CsAgSe (Cmcm)

This crystal was derived from CsCuSe (Cmcm) by replacing Cu by Ag.

How was it computed?
The geometry is from PBEsol (GPAW, 550 eV cutoff) under symmetry constraints. Values from the hybrid HSE06 (VASP), the machine-learned potential PET-MAD-S 1.6+D3(BJ) and r2SCAN (VASP) follow a separate relaxation.

Computing times, on virtual CPUs of a shared Intel Xeon server
Method | k-points | One run
PBEsol (GPAW) | 5×5×5 | 3.2 min on 2 CPUs
r2SCAN (VASP) | 5×5×5 | not given
HLE17 (VASP) | 5×5×5 | not given
PBEsol0 (VASP) | 3×3×3 | not given
HSE06 (VASP) | 3×3×3 | not given
PET-MAD-S 1.6+D3(BJ) | n/a | under 1 s on 1 CPU
One run is the wall time to compute the 6-atom cell from scratch, at fixed geometry with those k-points, plus any analysis of its bands, orbitals and charges, which differs between methods. Semilocal runs correct the energies, forces and stresses of HSE06 (VASP) for a coarse k-mesh, and a single run's time leaves them out.

The HSE06 k-mesh is coarse, which can put its gap about 0.05 eV off.

Where are the atoms?
{"space_group": "Cmcm (No. 63)", "abc_angstrom": [5.283, 15.94, 5.527], "angles": [90, 90, 90], "sites": [["Ag", "4a", 0, 0, 0], ["Se", "4c", 0, 0.1281, 0.25], ["Cs", "4c", 0, 0.3507, 0.25]]}

What is known of its stability?
At 0 K, PBEsol finds no imaginary vibration at the zone centre, though PET-MAD-S 1.6+D3(BJ) finds a vibration that is very soft or unstable.

What does the calculation predict?
Property | PBEsol | HSE06 | PET-MAD-S 1.6+D3(BJ) | r2SCAN
Band gap (eV) | 1.82 | 2.70 | n/a | 2.19
Formation energy (eV/atom) | −0.674 | −0.819 | −0.787 | −0.837
Volume per atom (Å³) | 38.79 | 41.40 | 38.80 | 40.34
Bulk modulus (GPa) | 14 | n/a | n/a | 14
Harmonic-mean electron mass (m_e) | 0.381 | 0.454 | n/a | 0.469
Harmonic-mean hole mass (m_e) | 0.47 | n/a | n/a | n/a

In PBEsol the gap is direct; the valence edge is mainly Ag d and Se p. In VASP, PBEsol gives a harmonic-mean electron mass of 0.433 m_e and a harmonic-mean hole mass of 0.71 m_e. HLE17 in the program VASP disagrees on the harmonic-mean hole mass, giving 1.74 m_e. The hybrid PBEsol0 in the program VASP disagrees on the band gap, giving 3.41 eV.